Relaxed structures: TiNbSi4

Films of TiNbSi4 with (100) faces were cut to different thicknesses. Each has the bulk's composition, and bare surfaces. Indices refer to the conventional cell of the ordered crystal (Pmma). The in-plane lattice was held at the bulk's, and all atoms relaxed.

The (100) surface of TiNbSi4 (Pmma), 3.6 Å film, relaxed in PBEsol (VASP):
12
Lattice="3.5196 0 0 0 13.6596 0 0 0 14.784" pbc="T T F"
Si 0 7.277 6.285
Si 1.76 0.723 6.451
Si 1.76 10.486 6.468
Ti 0 12.459 6.516
Si 0 3.354 6.731
Nb 1.76 5.365 6.86
Nb 1.76 8.294 7.924
Si 0 10.306 8.053
Ti 0 1.2 8.268
Si 1.76 3.174 8.316
Si 1.76 12.937 8.333
Si 0 6.383 8.499

The (100) surface of TiNbSi4 (Pmma), 5.4 Å film, relaxed in PBEsol (VASP):
18
Lattice="3.5196 0 0 0 13.6596 0 0 0 16.568" pbc="T T F"
Si 1.76 0.639 6.413
Si 0 7.539 6.352
Si 0 3.437 6.53
Si 1.76 10.311 6.512
Nb 1.76 5.436 6.639
Ti 0 12.303 6.552
Ti 0 1.352 8.284
Si 1.76 3.385 8.284
Si 0 6.147 8.284
Nb 1.76 8.267 8.284
Si 0 10.306 8.284
Si 1.76 12.87 8.284
Nb 1.76 5.436 9.929
Si 0 3.437 10.038
Ti 0 12.303 10.016
Si 1.76 10.311 10.056
Si 1.76 0.639 10.155
Si 0 7.539 10.216

The (100) surface of TiNbSi4 (Pmma), 7.1 Å film, relaxed in PBEsol (VASP):
24
Lattice="3.5196 0 0 0 13.6596 0 0 0 18.3519" pbc="T T F"
Si 0 7.567 6.349
Si 1.76 0.507 6.398
Si 0 3.442 6.479
Si 1.76 10.227 6.531
Nb 1.76 5.447 6.623
Ti 0 12.235 6.622
Ti 0 1.364 8.2
Si 1.76 3.358 8.179
Si 0 6.079 8.26
Nb 1.76 8.243 8.333
Si 0 10.277 8.294
Si 1.76 12.82 8.337
Si 1.76 0.839 10.015
Nb 1.76 5.417 10.019
Si 0 3.383 10.058
Si 0 7.581 10.092
Si 1.76 10.301 10.173
Ti 0 12.296 10.152
Ti 0 1.424 11.73
Nb 1.76 8.212 11.729
Si 1.76 3.433 11.821
Si 0 10.218 11.873
Si 0 6.093 12.003
Si 1.76 13.152 11.954
